Relaxed structures: Pb

In pure Pb, every Pb atom was replaced by Sn, Sb or Bi. Each began in the structure of Pb, and the atoms and the lattice relaxed within its symmetry.

Pb (Fm-3m), relaxed in PBE (GPAW):
{"group": "Fm-3m", "cell": {"a": 5.028}, "sites": [["Pb", "4a", 0, 0, 0]]}

Sn (Fm-3m), relaxed in PBE (GPAW):
{"group": "Fm-3m", "cell": {"a": 4.81}, "sites": [["Sn", "4a", 0, 0, 0]]}
